Relaxed structures: ZnSnO3

Biaxial strain was applied to ZnSnO3 in the (11-20) plane. Positive strain is tensile. The atoms and the rest of the lattice relaxed, so that the only stress is the imposed one.

ZnSnO3 (R3c), relaxed in BEEF-vdW (VASP):
{"group": "R3c", "cell": {"a": 5.372, "c": 14.254}, "sites": [["O", "18b", 0.0359, 0.3566, 0.2877], ["Sn", "6a", 0, 0, 0.2179], ["Zn", "6a", 0, 0, 0.4972]]}

ZnSnO3 (R3c), -0.75% biaxial strain in the (11-20) plane, relaxed in HSE06 (VASP):
{"group": "Cc", "cell": {"a": 9.066, "b": 5.307, "c": 5.542, "beta": 123.04}, "sites": [["O", "4a", 0.1222, 0.0527, 0.638], ["O", "4a", 0.2848, 0.3909, 0.1385], ["O", "4a", 0.4819, 0.0875, 0.6396], ["Sn", "4a", 0.033, 0.2503, 0.8477], ["Zn", "4a", 0.2499, 0.2511, 0.5016]]}

ZnSnO3 (R3c), -0.75% biaxial strain in the (11-20) plane, relaxed in PBEsol (VASP):
{"group": "Cc", "cell": {"a": 9.088, "b": 5.321, "c": 5.541, "beta": 123.14}, "sites": [["O", "4a", 0.1256, 0.0517, 0.6402], ["O", "4a", 0.2838, 0.3948, 0.1405], ["O", "4a", 0.4816, 0.092, 0.6417], ["Sn", "4a", 0.0319, 0.2504, 0.8443], ["Zn", "4a", 0.249, 0.251, 0.4987]]}

ZnSnO3 (R3c), -0.75% biaxial strain in the (11-20) plane, relaxed in r2SCAN (VASP):
{"group": "Cc", "cell": {"a": 9.078, "b": 5.315, "c": 5.544, "beta": 123.08}, "sites": [["O", "4a", 0.1234, 0.0529, 0.638], ["O", "4a", 0.2844, 0.393, 0.1384], ["O", "4a", 0.4811, 0.0892, 0.6396], ["Sn", "4a", 0.0327, 0.2503, 0.8468], ["Zn", "4a", 0.2503, 0.2512, 0.5026]]}

ZnSnO3 (R3c), -0.75% biaxial strain in the (11-20) plane, relaxed in BEEF-vdW (VASP):
{"group": "Cc", "cell": {"a": 9.234, "b": 5.404, "c": 5.632, "beta": 123.13}, "sites": [["O", "4a", 0.1225, 0.0535, 0.6361], ["O", "4a", 0.284, 0.3925, 0.137], ["O", "4a", 0.4806, 0.0889, 0.638], ["Sn", "4a", 0.0322, 0.2503, 0.8455], ["Zn", "4a", 0.2525, 0.2513, 0.5089]]}

ZnSnO3 (R3c), +0.75% biaxial strain in the (11-20) plane, relaxed in HSE06 (VASP):
{"group": "Cc", "cell": {"a": 9.203, "b": 5.241, "c": 5.626, "beta": 123.04}, "sites": [["O", "4a", 0.122, 0.0537, 0.6391], ["O", "4a", 0.2849, 0.3901, 0.1385], ["O", "4a", 0.4813, 0.0869, 0.6375], ["Sn", "4a", 0.0328, 0.2497, 0.8496], ["Zn", "4a", 0.2508, 0.2489, 0.5007]]}

ZnSnO3 (R3c), +0.75% biaxial strain in the (11-20) plane, relaxed in PBEsol (VASP):
{"group": "Cc", "cell": {"a": 9.225, "b": 5.252, "c": 5.625, "beta": 123.14}, "sites": [["O", "4a", 0.1256, 0.0531, 0.6413], ["O", "4a", 0.2838, 0.3938, 0.1409], ["O", "4a", 0.481, 0.0916, 0.6397], ["Sn", "4a", 0.0317, 0.2496, 0.8465], ["Zn", "4a", 0.2497, 0.249, 0.4971]]}

ZnSnO3 (R3c), +0.75% biaxial strain in the (11-20) plane, relaxed in r2SCAN (VASP):
{"group": "Cc", "cell": {"a": 9.215, "b": 5.247, "c": 5.627, "beta": 123.08}, "sites": [["O", "4a", 0.1235, 0.0539, 0.6396], ["O", "4a", 0.2844, 0.3923, 0.1388], ["O", "4a", 0.4807, 0.0889, 0.6378], ["Sn", "4a", 0.0325, 0.2497, 0.8487], ["Zn", "4a", 0.2507, 0.2487, 0.5004]]}

ZnSnO3 (R3c), +0.75% biaxial strain in the (11-20) plane, relaxed in BEEF-vdW (VASP):
{"group": "Cc", "cell": {"a": 9.374, "b": 5.34, "c": 5.717, "beta": 123.13}, "sites": [["O", "4a", 0.1227, 0.0539, 0.6376], ["O", "4a", 0.284, 0.3922, 0.1367], ["O", "4a", 0.4799, 0.0882, 0.6358], ["Sn", "4a", 0.032, 0.2497, 0.8472], ["Zn", "4a", 0.2532, 0.2487, 0.5081]]}

ZnSnO3 (R3c), +1.5% biaxial strain in the (11-20) plane, relaxed in HSE06 (VASP):
{"group": "Cc", "cell": {"a": 9.271, "b": 5.208, "c": 5.668, "beta": 123.04}, "sites": [["O", "4a", 0.122, 0.054, 0.6399], ["O", "4a", 0.2849, 0.3898, 0.1385], ["O", "4a", 0.481, 0.0865, 0.6364], ["Sn", "4a", 0.0326, 0.2493, 0.8504], ["Zn", "4a", 0.2512, 0.2477, 0.5001]]}

ZnSnO3 (R3c), +1.5% biaxial strain in the (11-20) plane, relaxed in PBEsol (VASP):
{"group": "Cc", "cell": {"a": 9.294, "b": 5.217, "c": 5.667, "beta": 123.14}, "sites": [["O", "4a", 0.1256, 0.0537, 0.6419], ["O", "4a", 0.2838, 0.3935, 0.141], ["O", "4a", 0.4807, 0.0914, 0.6387], ["Sn", "4a", 0.0316, 0.2492, 0.8475], ["Zn", "4a", 0.2501, 0.2479, 0.4963]]}

ZnSnO3 (R3c), +1.5% biaxial strain in the (11-20) plane, relaxed in r2SCAN (VASP):
{"group": "Cc", "cell": {"a": 9.284, "b": 5.213, "c": 5.669, "beta": 123.08}, "sites": [["O", "4a", 0.1235, 0.0544, 0.6403], ["O", "4a", 0.2845, 0.392, 0.1387], ["O", "4a", 0.4803, 0.0885, 0.6366], ["Sn", "4a", 0.0324, 0.2494, 0.8496], ["Zn", "4a", 0.2511, 0.2474, 0.5001]]}

ZnSnO3 (R3c), +1.5% biaxial strain in the (11-20) plane, relaxed in BEEF-vdW (VASP):
{"group": "Cc", "cell": {"a": 9.444, "b": 5.308, "c": 5.759, "beta": 123.13}, "sites": [["O", "4a", 0.1228, 0.0541, 0.6383], ["O", "4a", 0.2841, 0.3921, 0.1366], ["O", "4a", 0.4794, 0.0878, 0.6346], ["Sn", "4a", 0.0319, 0.2494, 0.848], ["Zn", "4a", 0.2537, 0.2475, 0.5079]]}

ZnSnO3 (R3c), +1.5% biaxial strain in the (11-20) plane, other dimensions held, relaxed in HSE06 (VASP):
{"group": "Cc", "cell": {"a": 9.271, "b": 5.274, "c": 5.668, "beta": 123.04}, "sites": [["O", "4a", 0.1213, 0.0536, 0.6385], ["O", "4a", 0.285, 0.3896, 0.1375], ["O", "4a", 0.481, 0.0858, 0.6364], ["Sn", "4a", 0.033, 0.2497, 0.8503], ["Zn", "4a", 0.2516, 0.2487, 0.5028]]}

ZnSnO3 (R3c), +1.5% biaxial strain in the (11-20) plane, other dimensions held, relaxed in PBEsol (VASP):
{"group": "Cc", "cell": {"a": 9.294, "b": 5.286, "c": 5.667, "beta": 123.14}, "sites": [["O", "4a", 0.125, 0.0531, 0.6407], ["O", "4a", 0.2839, 0.3935, 0.14], ["O", "4a", 0.4808, 0.0907, 0.6389], ["Sn", "4a", 0.032, 0.2496, 0.8473], ["Zn", "4a", 0.2501, 0.2488, 0.4984]]}

ZnSnO3 (R3c), +1.5% biaxial strain in the (11-20) plane, other dimensions held, relaxed in r2SCAN (VASP):
{"group": "Cc", "cell": {"a": 9.284, "b": 5.281, "c": 5.669, "beta": 123.08}, "sites": [["O", "4a", 0.1229, 0.054, 0.6391], ["O", "4a", 0.2845, 0.3918, 0.1381], ["O", "4a", 0.4804, 0.088, 0.637], ["Sn", "4a", 0.0327, 0.2497, 0.8495], ["Zn", "4a", 0.2512, 0.2486, 0.5018]]}

ZnSnO3 (R3c), +1.5% biaxial strain in the (11-20) plane, other dimensions held, relaxed in BEEF-vdW (VASP):
{"group": "Cc", "cell": {"a": 9.444, "b": 5.372, "c": 5.759, "beta": 123.13}, "sites": [["O", "4a", 0.1216, 0.0544, 0.6359], ["O", "4a", 0.284, 0.3919, 0.1346], ["O", "4a", 0.479, 0.0868, 0.6336], ["Sn", "4a", 0.0322, 0.2497, 0.8479], ["Zn", "4a", 0.255, 0.2484, 0.5135]]}
